Crystal record: MgCu2ZnO4 (P3m1)

MgCu2ZnO4 was derived from MgCd2ZnO4 (P3m1; itself made from ZnO by substitution) by replacing Cd by Cu.

Method
Structure relaxed by PBEsol in the program Quantum ESPRESSO. Relaxed separately: the machine-learned potential SevenNet-0.

Computing times, on virtual CPUs of a shared server
Method | k-points | One run
PBEsol (Quantum ESPRESSO) | 12×12×3 | 2.6 min on 4 CPUs
SevenNet-0 | n/a | under 1 s on 1 CPU
One run is the wall time to compute the 8-atom cell from scratch, at fixed geometry with those k-points, plus any analysis of its bands, orbitals and charges, which differs between methods.

The density of states is a broadened average over interpolated bands, and can be 20% or more from the value at the Fermi level itself.

Structure
The crystal is trigonal (P3m1). Its primitive cell in JSON:
{"lattice_angstrom": [[3.2056, 0.0, 0.0], [-1.6028, 2.7761, 0.0], [0.0, 0.0, 10.3091]], "species": ["O", "O", "O", "O", "Mg", "Zn", "Cu", "Cu"], "fractional": [[0.0, 0.0, 0.4445], [0.6667, 0.3333, 0.1883], [0.0, 0.0, 0.9409], [0.6667, 0.3333, 0.6907], [0.6667, 0.3333, 0.9949], [0.0, 0.0, 0.2515], [0.0, 0.0, 0.7494], [0.6667, 0.3333, 0.5005]]}

Stability
At 0 K, SevenNet-0 finds no imaginary vibration in a supercell of 32 atoms.

Properties
Property | PBEsol | SevenNet-0
Formation energy (eV/atom) | −1.229 | −1.248
Volume per atom (Å³) | 11.47 | 11.97
Bulk modulus (GPa) | n/a | 119
Density of states at E_F (states/eV per atom) | 0.72 | n/a

It has no band gap in PBEsol, and the states at the Fermi level are mainly Cu d and O p.